Relaxed structures: In4GaP4As

One point defect at a time was put into In4GaP4As: As-on-P antisite (site 1 of 4); As-on-P antisite (site 3 of 4). The perfect cell has 30 atoms. Its lattice was held, and the atoms relaxed.

In4GaP4As (Cm), relaxed in LDA (CP2K):
{"group": "Cm", "cell": {"a": 7.096, "b": 4.098, "c": 16.939, "beta": 98.03}, "sites": [["As", "2a", 0.3519, 0, 0.0558], ["Ga", "2a", 0.3005, 0.5, 0.4019], ["In", "2a", 0.0983, 0.5, 0.7952], ["In", "2a", 0.1978, 0, 0.593], ["In", "2a", 0.4037, 0, 0.211], ["In", "2a", 0.499, 0.5, 0.9971], ["P", "2a", 0.0485, 0.5, 0.6448], ["P", "2a", 0.1471, 0, 0.4418], ["P", "2a", 0.2542, 0.5, 0.2623], ["P", "2a", 0.4489, 0.5, 0.8469]]}

A neutral As-on-P antisite (site 1 of 4) in In4GaP4As (Cm), 30-atom cell, relaxed in PBE (VASP):
30
Lattice="6.2732 -3.6218 -0.0017 6.2737 3.6228 -0.0009 -2.0946 1.2093 17.1184" pbc="T T T"
In 8.365 0 0.017
As 2.093 -1.192 0.973
As 6.261 -1.216 0.972
As 4.197 2.407 0.973
In 2.089 -1.198 3.631
In 6.264 -1.21 3.631
In 4.186 2.413 3.632
P 2.089 1.214 4.497
P 6.276 1.207 4.492
P 10.449 1.207 4.495
Ga 2.088 1.211 6.882
Ga 6.272 1.209 6.877
Ga 10.452 1.209 6.88
P 4.181 0.003 7.56
P 8.359 0.004 7.564
P 6.271 3.622 7.56
In 4.183 0.002 10.139
In 8.361 0.003 10.141
In 6.272 3.621 10.139
P 2.095 -1.203 11.017
P 6.272 -1.213 11.016
P 4.177 2.419 11.017
In 6.271 -1.261 13.58
In 2.136 -1.178 13.581
In 4.133 2.444 13.581
P 4.18 -2.413 14.495
P 2.089 1.209 14.495
As 6.272 1.209 14.499
In 4.179 -2.413 17.061
In 2.089 1.209 17.062

A neutral As-on-P antisite (site 1 of 4) in In4GaP4As (Cm), 30-atom cell, relaxed in LDA (CP2K):
30
Lattice="6.1452 -3.5479 -0.0001 6.1459 3.5491 -0.0001 -2.0486 1.1828 16.7735" pbc="T T T"
In 8.194 0.001 0.025
As 2.049 -1.167 0.954
As 6.132 -1.191 0.954
As 4.111 2.358 0.954
In 2.049 -1.175 3.552
In 6.139 -1.187 3.552
In 4.103 2.363 3.552
P 2.049 1.188 4.406
P 6.15 1.181 4.403
P 10.238 1.181 4.406
Ga 2.048 1.185 6.744
Ga 6.146 1.183 6.74
Ga 10.24 1.183 6.744
P 4.098 0.002 7.402
P 8.191 0.002 7.406
P 6.145 3.547 7.402
In 4.1 0.001 9.933
In 8.193 0.002 9.936
In 6.147 3.546 9.933
P 2.054 -1.18 10.797
P 6.146 -1.189 10.797
P 4.094 2.368 10.797
In 2.091 -1.157 13.313
In 6.145 -1.233 13.313
In 4.054 2.391 13.312
P 4.096 -2.365 14.208
P 2.048 1.184 14.208
As 6.146 1.183 14.215
In 4.096 -2.365 16.725
In 2.049 1.183 16.726

A neutral As-on-P antisite (site 3 of 4) in In4GaP4As (Cm), 30-atom cell, relaxed in PBE (VASP):
30
Lattice="6.2732 -3.6218 -0.0017 6.2737 3.6228 -0.0009 -2.0946 1.2093 17.1184" pbc="T T T"
As 6.275 -1.212 0.945
As 4.188 2.416 0.946
As 2.089 -1.206 0.95
In 2.086 -1.204 3.606
In 6.271 -1.209 3.603
In 4.183 2.419 3.604
P 4.173 -2.409 4.471
P 2.097 1.214 4.471
P 6.271 1.2 4.471
Ga 4.122 -2.38 6.853
Ga 6.271 1.144 6.853
Ga 2.145 1.242 6.854
As -0.004 0.002 7.565
P 4.179 0.002 7.57
P 8.361 0.003 7.569
In -0.002 0.001 10.216
In 4.181 0.001 10.16
In 8.364 0.002 10.159
P 2.099 -1.212 11.055
P 6.273 -1.196 11.054
P 4.173 2.41 11.055
In 2.094 -1.209 13.623
In 6.273 -1.196 13.622
In 4.173 2.411 13.623
P 4.185 -2.416 14.492
P 2.084 1.206 14.502
P 6.271 1.215 14.501
In 4.181 -2.414 17.054
In 2.088 1.208 17.067
In 6.271 1.211 17.066

A neutral As-on-P antisite (site 3 of 4) in In4GaP4As (Cm), 30-atom cell, relaxed in LDA (CP2K):
30
Lattice="6.1452 -3.5479 -0.0001 6.1459 3.5491 -0.0001 -2.0486 1.1828 16.7735" pbc="T T T"
As 2.045 -1.181 0.933
As 6.146 -1.187 0.928
As 4.101 2.368 0.928
In 2.045 -1.181 3.53
In 6.145 -1.186 3.526
In 4.101 2.368 3.526
P 4.09 -2.361 4.384
P 2.056 1.188 4.384
P 6.145 1.175 4.384
Ga 4.042 -2.334 6.72
Ga 6.144 1.122 6.72
Ga 2.101 1.215 6.721
As -0.001 0.001 7.407
P 4.095 0.001 7.413
P 8.193 0.002 7.412
In 0.001 0 10.004
In 4.098 -0.001 9.952
In 8.195 0 9.952
P 2.058 -1.188 10.832
P 6.147 -1.173 10.831
P 4.09 2.36 10.832
In 2.053 -1.185 13.35
In 6.146 -1.173 13.35
In 4.09 2.361 13.351
P 4.101 -2.368 14.205
P 2.043 1.18 14.214
P 6.145 1.189 14.214
In 4.098 -2.366 16.717
In 2.047 1.182 16.73
In 6.145 1.185 16.73
